Relaxed structures: CrMoFe2As4

In CrMoFe2As4, every Cr atom was replaced by Ti, V, Mn or W. Each began in the structure of CrMoFe2As4, and the atoms and the lattice relaxed within its symmetry.

CrMoFe2As4 (Pm), spin-polarized, relaxed in r2SCAN:
{"group": "Pm", "cell": {"a": 5.805, "b": 3.425, "c": 6.227, "beta": 90.42}, "sites": [["As", "1a", 0.0535, 0, 0.3751], ["As", "1a", 0.5403, 0, 0.7094], ["As", "1b", 0.4641, 0.5, 0.2259], ["As", "1b", 0.9442, 0.5, 0.8872], ["Cr", "1b", 0.7582, 0.5, 0.5027], ["Fe", "1a", 0.7416, 0, 0.1108], ["Fe", "1b", 0.2477, 0.5, 0.6136], ["Mo", "1a", 0.2504, 0, 0.9903]]}

CrMoFe2As4 (Pm), spin-polarized, relaxed in PBEsol:
{"group": "Pm", "cell": {"a": 5.607, "b": 3.263, "c": 6.161, "beta": 90.19}, "sites": [["As", "1a", 0.0583, 0, 0.6214], ["As", "1a", 0.5508, 0, 0.2843], ["As", "1b", 0.4604, 0.5, 0.765], ["As", "1b", 0.9273, 0.5, 0.1305], ["Cr", "1b", 0.7612, 0.5, 0.503], ["Fe", "1a", 0.749, 0, 0.8847], ["Fe", "1b", 0.2519, 0.5, 0.3896], ["Mo", "1a", 0.2411, 0, 0.0065]]}

CrMoFe2As4 (Pm), spin-polarized, relaxed in HSE06:
{"group": "Pm", "cell": {"a": 5.961, "b": 3.391, "c": 6.245, "beta": 90.45}, "sites": [["As", "1a", 0.0523, 0, 0.3662], ["As", "1a", 0.5397, 0, 0.714], ["As", "1b", 0.4555, 0.5, 0.2311], ["As", "1b", 0.9537, 0.5, 0.8875], ["Cr", "1b", 0.7661, 0.5, 0.5095], ["Fe", "1a", 0.7312, 0, 0.1054], ["Fe", "1b", 0.2504, 0.5, 0.6126], ["Mo", "1a", 0.2511, 0, 0.9886]]}

TiMoFe2As4 (Pm), spin-polarized, relaxed in PBEsol:
{"group": "Pm", "cell": {"a": 5.713, "b": 3.343, "c": 6.264, "beta": 90.33}, "sites": [["As", "1a", 0.0724, 0, 0.3729], ["As", "1a", 0.5409, 0, 0.7191], ["As", "1b", 0.4598, 0.5, 0.2217], ["As", "1b", 0.9285, 0.5, 0.8809], ["Fe", "1a", 0.7474, 0, 0.12], ["Fe", "1b", 0.2472, 0.5, 0.6165], ["Mo", "1a", 0.2387, 0, 0.9906], ["Ti", "1b", 0.7651, 0.5, 0.4933]]}

TiMoFe2As4 (Pm), spin-polarized, relaxed in HSE06:
{"group": "Pm", "cell": {"a": 5.952, "b": 3.444, "c": 6.288, "beta": 90.09}, "sites": [["As", "1a", 0.0512, 0, 0.3742], ["As", "1a", 0.5403, 0, 0.716], ["As", "1b", 0.4578, 0.5, 0.2213], ["As", "1b", 0.9495, 0.5, 0.8853], ["Fe", "1a", 0.7397, 0, 0.1117], ["Fe", "1b", 0.253, 0.5, 0.62], ["Mo", "1a", 0.2477, 0, 0.9926], ["Ti", "1b", 0.7607, 0.5, 0.4939]]}

VMoFe2As4 (Pm), spin-polarized, relaxed in PBEsol:
{"group": "Pm", "cell": {"a": 5.659, "b": 3.297, "c": 6.207, "beta": 90.08}, "sites": [["As", "1a", 0.0619, 0, 0.6238], ["As", "1a", 0.5484, 0, 0.2825], ["As", "1b", 0.4597, 0.5, 0.7699], ["As", "1b", 0.9283, 0.5, 0.1265], ["Fe", "1a", 0.7484, 0, 0.8827], ["Fe", "1b", 0.2504, 0.5, 0.3867], ["Mo", "1a", 0.241, 0, 0.0074], ["V", "1b", 0.762, 0.5, 0.5054]]}

VMoFe2As4 (Pm), spin-polarized, relaxed in HSE06:
{"group": "Pm", "cell": {"a": 5.885, "b": 3.392, "c": 6.265, "beta": 90.72}, "sites": [["As", "1a", 0.0496, 0, 0.368], ["As", "1a", 0.545, 0, 0.718], ["As", "1b", 0.4573, 0.5, 0.2283], ["As", "1b", 0.949, 0.5, 0.8853], ["Fe", "1a", 0.737, 0, 0.1095], ["Fe", "1b", 0.2526, 0.5, 0.6142], ["Mo", "1a", 0.2517, 0, 0.9895], ["V", "1b", 0.7578, 0.5, 0.5023]]}

MnMoFe2As4 (Pm), spin-polarized, relaxed in PBEsol:
{"group": "Pm", "cell": {"a": 5.568, "b": 3.308, "c": 6.075, "beta": 90.47}, "sites": [["As", "1a", 0.055, 0, 0.6165], ["As", "1a", 0.5538, 0, 0.2893], ["As", "1b", 0.4596, 0.5, 0.7651], ["As", "1b", 0.9273, 0.5, 0.1277], ["Fe", "1a", 0.7475, 0, 0.8844], ["Fe", "1b", 0.2539, 0.5, 0.3898], ["Mn", "1b", 0.7614, 0.5, 0.5045], ["Mo", "1a", 0.2415, 0, 0.0077]]}

MnMoFe2As4 (Pm), spin-polarized, relaxed in HSE06:
{"group": "Pm", "cell": {"a": 5.944, "b": 3.484, "c": 6.276, "beta": 90.52}, "sites": [["As", "1a", 0.0681, 0, 0.3705], ["As", "1a", 0.5375, 0, 0.7178], ["As", "1b", 0.4495, 0.5, 0.2289], ["As", "1b", 0.9492, 0.5, 0.8901], ["Fe", "1a", 0.7332, 0, 0.11], ["Fe", "1b", 0.2503, 0.5, 0.6181], ["Mn", "1b", 0.7658, 0.5, 0.4933], ["Mo", "1a", 0.2463, 0, 0.9863]]}

MoWFe2As4 (Pm), spin-polarized, relaxed in PBEsol:
{"group": "Pm", "cell": {"a": 5.747, "b": 3.298, "c": 6.27, "beta": 90.02}, "sites": [["As", "1a", 0.0721, 0, 0.6247], ["As", "1a", 0.5402, 0, 0.2782], ["As", "1b", 0.4594, 0.5, 0.7799], ["As", "1b", 0.9289, 0.5, 0.1232], ["Fe", "1a", 0.75, 0, 0.8807], ["Fe", "1b", 0.2492, 0.5, 0.3836], ["Mo", "1a", 0.2378, 0, 0.0071], ["W", "1b", 0.7625, 0.5, 0.5076]]}

MoWFe2As4 (Pm), spin-polarized, relaxed in HSE06:
{"group": "Pm", "cell": {"a": 6.027, "b": 3.336, "c": 6.274, "beta": 90.0}, "sites": [["As", "1a", 0.0528, 0, 0.6218], ["As", "1a", 0.5538, 0, 0.2673], ["As", "1b", 0.4573, 0.5, 0.7826], ["As", "1b", 0.9437, 0.5, 0.1261], ["Fe", "1a", 0.743, 0, 0.8853], ["Fe", "1b", 0.2581, 0.5, 0.3804], ["Mo", "1a", 0.2405, 0, 0.0088], ["W", "1b", 0.7507, 0.5, 0.5127]]}

TiMoFe2As4 (Pm), held on the lattice of CrMoFe2As4, spin-polarized, relaxed in r2SCAN:
{"group": "Pm", "cell": {"a": 5.805, "b": 3.425, "c": 6.227, "beta": 90.42}, "sites": [["As", "1a", 0.0598, 0, 0.3736], ["As", "1a", 0.5413, 0, 0.7146], ["As", "1b", 0.4596, 0.5, 0.221], ["As", "1b", 0.9393, 0.5, 0.8876], ["Fe", "1a", 0.742, 0, 0.1136], ["Fe", "1b", 0.25, 0.5, 0.6193], ["Mo", "1a", 0.2447, 0, 0.9914], ["Ti", "1b", 0.7634, 0.5, 0.4938]]}

TiMoFe2As4 (Pm), held on the lattice of CrMoFe2As4, spin-polarized, relaxed in PBEsol:
{"group": "Pm", "cell": {"a": 5.608, "b": 3.263, "c": 6.161, "beta": 90.19}, "sites": [["As", "1a", 0.0788, 0, 0.626], ["As", "1a", 0.5456, 0, 0.2783], ["As", "1b", 0.4558, 0.5, 0.7753], ["As", "1b", 0.9208, 0.5, 0.122], ["Fe", "1a", 0.7469, 0, 0.8756], ["Fe", "1b", 0.251, 0.5, 0.3868], ["Mo", "1a", 0.2343, 0, 0.0114], ["Ti", "1b", 0.767, 0.5, 0.5096]]}

TiMoFe2As4 (Pm), held on the lattice of CrMoFe2As4, spin-polarized, relaxed in HSE06:
{"group": "Pm", "cell": {"a": 5.957, "b": 3.392, "c": 6.247, "beta": 90.45}, "sites": [["As", "1a", 0.053, 0, 0.3729], ["As", "1a", 0.5413, 0, 0.717], ["As", "1b", 0.4574, 0.5, 0.2229], ["As", "1b", 0.9479, 0.5, 0.8845], ["Fe", "1a", 0.7394, 0, 0.1123], ["Fe", "1b", 0.2521, 0.5, 0.6202], ["Mo", "1a", 0.2474, 0, 0.9917], ["Ti", "1b", 0.7615, 0.5, 0.4935]]}
